Relaxed structures: HfSTe

The amount of V in a sheet of strained HfSTe was varied, by putting it in place of one Hf atom in cells of 36, 21 and 12 atoms. In each cell the atoms relaxed at a fixed lattice.

A sheet of HfSTe, under +2% of biaxial strain in its plane, relaxed in PBEsol+U (VASP):
3
Lattice="-1.9374 3.3557 0 -1.9374 -3.3557 0 0 0 16.2338" pbc="T T F"
S 0 0 6.595
Hf -1.937 -1.119 7.812
Te -1.937 1.119 9.65

A sheet of HfSTe, under +2% of biaxial strain in its plane, relaxed in MS2 (GPAW):
3
Lattice="-1.9374 3.3557 0 -1.9374 -3.3557 0 0 0 16.2338" pbc="T T F"
S 0 0 6.579
Hf -1.937 -1.119 7.821
Te -1.937 1.119 9.657

V substituting for Hf in a sheet of HfSTe, under +2% of biaxial strain in its plane, 8.33% V, spin-polarized, relaxed in PBE (GPAW):
36
Lattice="0 -13.4226 0 11.6243 6.7113 0 0 0 16.2338" pbc="T T F"
S 1.931 -10.076 6.567
S 3.885 -6.713 6.567
S 7.808 -6.745 6.584
S 1.931 -3.352 6.552
S 5.819 -3.364 6.567
S 9.687 -3.363 6.552
S 3.864 -0.001 6.567
S 7.754 0.01 6.567
S 11.62 0.01 6.567
S 5.818 3.359 6.552
S 9.687 3.423 6.584
S 11.566 6.678 6.584
Hf 1.937 -7.83 7.807
Hf 5.883 -7.816 7.787
Hf 3.867 -4.47 7.801
Hf 7.773 -4.542 7.787
Hf 11.601 -4.542 7.787
Hf 1.867 -1.105 7.787
Hf 5.812 -1.119 7.807
Hf 9.687 -1.127 7.801
Hf 3.882 2.241 7.801
Hf 7.797 2.291 7.787
Hf 11.577 2.291 7.787
V 9.687 5.593 7.916
Te 3.884 -8.945 9.683
Te 1.93 -5.586 9.683
Te 5.816 -5.595 9.694
Te 9.687 -5.639 9.678
Te 3.865 -2.234 9.683
Te 7.752 -2.247 9.683
Te 11.622 -2.247 9.683
Te 1.934 1.116 9.694
Te 5.82 1.125 9.683
Te 9.687 1.123 9.694
Te 7.79 4.497 9.678
Te 11.584 4.497 9.678

V substituting for Hf in a sheet of HfSTe, under +2% of biaxial strain in its plane, 14.3% V, spin-polarized, relaxed in PBE (GPAW):
21
Lattice="1.9374 -10.067 0 7.7496 6.7113 0 0 0 16.2338" pbc="T T F"
S 3.873 -6.719 6.559
S 1.945 -3.353 6.559
S 5.868 -3.399 6.6
S 9.622 -3.382 6.6
S 3.875 0 6.565
S 7.744 0.005 6.559
S 5.822 3.425 6.6
Hf 1.918 -7.869 7.786
Hf 3.918 -4.472 7.786
Hf 5.818 -1.181 7.772
Hf 1.88 -1.092 7.772
Hf 3.926 2.273 7.772
Hf 7.726 2.273 7.786
V 7.75 -4.474 7.911
Te 1.937 -5.593 9.678
Te 5.849 -5.577 9.677
Te 7.745 -2.277 9.677
Te 3.87 -2.228 9.687
Te 1.948 1.118 9.687
Te 5.807 1.11 9.687
Te 7.717 4.498 9.677

V substituting for Hf in a sheet of HfSTe, under +2% of biaxial strain in its plane, 25% V, spin-polarized, relaxed in PBE (GPAW):
12
Lattice="-3.8748 6.7113 0 -3.8748 -6.7113 0 0 0 16.2338" pbc="T T F"
S -1.937 3.356 6.54
S -1.937 -3.285 6.629
S -3.814 -0.035 6.629
S -0.061 -0.035 6.629
Hf -3.869 -4.478 7.775
Hf -5.812 -1.112 7.775
V -1.937 -1.119 7.848
Hf -3.881 2.234 7.775
Te -3.826 -2.209 9.646
Te -1.937 1.062 9.646
Te -3.924 4.502 9.646
Te -5.812 1.119 9.689

V substituting for Hf in a sheet of HfSTe, under +2% of biaxial strain in its plane, 25% V, spin-polarized, relaxed in PBEsol+U (VASP) (doubtful):
12
Lattice="-3.8748 6.7113 0 -3.8748 -6.7113 0 0 0 16.2338" pbc="T T F"
S -1.937 -3.336 6.641
S -3.858 -0.01 6.641
S -0.017 -0.01 6.641
S -1.937 3.356 6.589
Hf -3.866 -4.479 7.77
Hf -5.812 -1.109 7.77
V -1.937 -1.119 7.821
Hf -3.883 2.232 7.77
Te -3.846 -2.221 9.636
Te -1.937 1.085 9.636
Te -3.903 4.491 9.636
Te -5.812 1.119 9.678

V substituting for Hf in a sheet of HfSTe, under +2% of biaxial strain in its plane, 25% V, spin-polarized, relaxed in MS2 (GPAW):
12
Lattice="-3.8748 6.7113 0 -3.8748 -6.7113 0 0 0 16.2338" pbc="T T F"
S -1.937 -3.319 6.637
S -3.843 -0.018 6.637
S -0.032 -0.018 6.637
S -1.937 3.356 6.569
Hf -3.868 -4.478 7.778
Hf -5.812 -1.111 7.778
V -1.937 -1.119 7.833
Hf -3.882 2.233 7.778
Te -3.843 -2.219 9.633
Te -1.937 1.082 9.633
Te -3.907 4.493 9.633
Te -5.812 1.119 9.681
